Cubic Co22B6Sb from first principles

The starting structure is Materials Project mp-1194407.

Method
VASP relaxed the atoms and the lattice in PBE, with PBE PAW potentials (B, Co, Sb), a 520 eV cutoff, Gaussian smearing of 0.1 eV and 5×5×5 k-points along the computed cell's own vectors. The spins are collinear and spin–orbit coupling is left out, so no moment has an orbital part. An atom's moment is the part within a sphere round it, so the atoms' moments needn't add up to the cell's. In a test, such moments on V to Ni lay typically 0.2 to 0.4 μB from measured ordered moments.

Computing times, on virtual CPUs of a shared Intel Xeon server
Method | k-points | Work | Runs | Total CPU time
PBE (VASP) | 5×5×5 | 1 cell of 29 atoms, relaxed | 2 | 59 min
A total includes any relaxation, mostly from another method's geometry, and further runs for band edges, spin states, other properties or references, whose cells and meshes can differ.

The PBE formation energy is against the pure elements, each relaxed by the same method, and has no fitted corrections. In a test on known compounds, such values lay typically 0.05 eV per atom from measured enthalpies, and over 0.18 in one case of ten. It doesn't show whether the crystal is stable against other compounds.

Structure
The crystal is cubic (Fm-3m). Its 29-atom cell in extended XYZ format, in Å:
29
Lattice="0 5.2513 5.2513 5.2513 0 5.2513 5.2513 5.2513 0" pbc="T T T"
B 5.251 5.251 7.556
B 5.251 2.947 5.251
B 2.947 5.251 5.251
B 5.251 5.251 2.947
B 5.251 7.556 5.251
B 7.556 5.251 5.251
Co 7.877 7.877 7.877
Co 2.626 2.626 2.626
Co 3.996 3.996 6.507
Co 3.996 6.507 3.996
Co 6.507 3.996 3.996
Co 6.507 6.507 6.507
Co 6.507 6.507 3.996
Co 6.507 3.996 6.507
Co 3.996 6.507 6.507
Co 3.996 3.996 3.996
Co 1.812 1.812 0
Co 1.812 5.251 3.439
Co 5.251 1.812 3.439
Co 1.812 3.439 5.251
Co 1.812 0 1.812
Co 5.251 3.439 1.812
Co 3.439 1.812 5.251
Co 3.439 5.251 1.812
Co 0 1.812 1.812
Co 3.439 3.439 0
Co 3.439 0 3.439
Co 0 3.439 3.439
Sb 0 0 0

Spin moments in μB, in the same order of atoms:
PBE: −0.08 −0.08 −0.08 −0.08 −0.08 −0.08 1.95 1.95 0.99 0.99 0.99 0.99 0.99 0.99 0.99 0.99 1.25 1.25 1.25 1.25 1.25 1.25 1.25 1.25 1.25 1.25 1.25 1.25 −0.04

Results
Property | Method and value
Net spin moment of the 29-atom cell | PBE gives 25.89 μB
Formation energy | PBE gives −0.095 eV/atom
Volume | PBE gives 9.99 Å³ per atom

In PBE the state given has parallel spins, and no gap or one of under 0.1 eV. Its spins started with sizes of 2.5 μB on Co. The crystal was relaxed from a start with parallel spins. No other order was tried, so the true one is left open. The relaxation kept the symmetry of the atoms and their starting spins. Any distortions of under 0.02 Å were then averaged out.